Computed properties of MgHfAuZn (F-43m)

This crystal was modelled from MgZrAuAg (F-43m) by replacing Ag by Zn, then replacing Zr by Hf.

Method
We optimised the atoms and lattice with plane-wave r2SCAN in our DFT code, keeping the symmetry. For comparison we relaxed it with the hybrid HSE06 (our DFT code), PBEsol (VASP) and PBEsol+SOC (our DFT code).

Computing times, on virtual CPUs of a shared AMD EPYC server
Method | k-points | One run
r2SCAN (our DFT code) | 9×9×9 | 22 s on 1 CPU
r2SCAN (GPAW) | 9×9×9 | not given
PBEsol (VASP) | 9×9×9 | not given
PBEsol+SOC (our DFT code) | 9×9×9 | 24 s on 1 CPU
MS-PBEl (VASP) | 9×9×9 | not given
MS2 (GPAW) | 9×9×9 | not given
HSE06 (our DFT code) | 7×7×7 | 49 s on 2 CPUs
One run is the wall time to compute the 4-atom cell from scratch, at fixed geometry with those k-points, plus any analysis of its bands, orbitals and charges, which differs between methods.

The Fermi velocity is from interpolated bands, which at times puts it 10 to 20% too low. HSE06 tends to make a metal's bands too wide and its moments too large, so a GGA is often nearer to measurement. The density of states is a broadened average over interpolated bands, and can be 20% or more from the value at the Fermi level itself.

Structure
data_MgHfAuZn
_symmetry_space_group_name_H-M 'F-43m'
_symmetry_Int_Tables_number 216
_cell_length_a 6.573
_cell_length_b 6.573
_cell_length_c 6.573
_cell_angle_alpha 90
_cell_angle_beta 90
_cell_angle_gamma 90
loop_
_atom_site_label
_atom_site_fract_x
_atom_site_fract_y
_atom_site_fract_z
Mg1 0 0 0
Hf1 0 0 0.5
Zn1 0.25 0.25 0.25
Au1 0.25 0.25 0.75

Properties
Property | r2SCAN | HSE06 | PBEsol | PBEsol+SOC
Formation energy (eV/atom) | −0.399 | −0.370 | −0.401 | −0.409
Volume per atom (Å³) | 17.75 | 18.01 | 17.41 | 17.39
Bulk modulus (GPa) | n/a | 109 | 117 | 118
Density of states at E_F (states/eV per atom) | 0.35 | 0.33 | 0.36 | 0.35
Shear modulus (GPa) | n/a | 46 | 47 | 47
Debye temperature from elasticity (K) | n/a | 264 | 264 | 265
Highest phonon at Γ (cm⁻¹) | 250 | 246 | 253 | 253
Mean Fermi velocity (10⁵ m/s) | 7.1 | 7.5 | 6.7 | 6.7

It has no band gap in r2SCAN. It has none in HSE06 either.

Stability
At 0 K, r2SCAN finds no imaginary vibration at the zone centre.